Relaxed structures: In3GaP4

In In3GaP4, every P atom was replaced by N or Sb. Each began in the structure of In3GaP4, and the atoms and the lattice relaxed within its symmetry.

In3GaSb4 (Pm), relaxed in r2SCAN:
{"group": "Pm", "cell": {"a": 7.497, "b": 4.545, "c": 7.89, "beta": 90.01}, "sites": [["Ga", "1b", 0.5007, 0.5, 0.1662], ["In", "1a", 0.4994, 0, 0.6653], ["In", "1a", 0.9978, 0, 0.3289], ["In", "1b", 0.999, 0.5, 0.839], ["Sb", "1a", 0.1216, 0, 0.6652], ["Sb", "1a", 0.6175, 0, 0.3202], ["Sb", "1b", 0.1431, 0.5, 0.1683], ["Sb", "1b", 0.6209, 0.5, 0.8469]]}
